Relaxed structures: TiNbAlC

A uniaxial stress strained TiNbAlC along [1-100]. Positive strain is tensile. The atoms and the rest of the lattice relaxed, so that the only stress is the imposed one.

TiNbAlC (P-3m1), -1.2% uniaxial strain along [1-100], relaxed in LDA (Quantum ESPRESSO):
{"group": "C2/m", "cell": {"a": 5.213, "b": 3.053, "c": 13.686, "beta": 90.05}, "sites": [["Al", "4i", 0.1698, 0.5, 0.245], ["C", "2a", 0, 0, 0], ["C", "2c", 0, 0, 0.5], ["Nb", "4i", 0.1659, 0.5, 0.5907], ["Ti", "4i", 0.166, 0.5, 0.9177]]}

TiNbAlC (P-3m1), +1.2% uniaxial strain along [1-100], relaxed in LDA (Quantum ESPRESSO):
{"group": "C2/m", "cell": {"a": 5.339, "b": 3.039, "c": 13.606, "beta": 90.05}, "sites": [["Al", "4i", 0.1638, 0.5, 0.7549], ["C", "2a", 0, 0, 0], ["C", "2c", 0, 0, 0.5], ["Nb", "4i", 0.1673, 0.5, 0.4097], ["Ti", "4i", 0.1672, 0.5, 0.0822]]}

TiNbAlC (P-3m1), +2.4% uniaxial strain along [1-100], relaxed in LDA (Quantum ESPRESSO):
{"group": "C2/m", "cell": {"a": 5.403, "b": 3.033, "c": 13.565, "beta": 90.1}, "sites": [["Al", "4i", 0.1612, 0.5, 0.7549], ["C", "2a", 0, 0, 0], ["C", "2c", 0, 0, 0.5], ["Nb", "4i", 0.1679, 0.5, 0.4099], ["Ti", "4i", 0.1677, 0.5, 0.0822]]}

TiNbAlC (P-3m1), +2.4% uniaxial strain along [1-100], other dimensions held, relaxed in LDA (Quantum ESPRESSO):
{"group": "C2/m", "cell": {"a": 5.403, "b": 3.046, "c": 13.646, "beta": 90.0}, "sites": [["Al", "4i", 0.1622, 0.5, 0.7546], ["C", "2a", 0, 0, 0], ["C", "2c", 0, 0, 0.5], ["Nb", "4i", 0.1678, 0.5, 0.4103], ["Ti", "4i", 0.1674, 0.5, 0.0818]]}
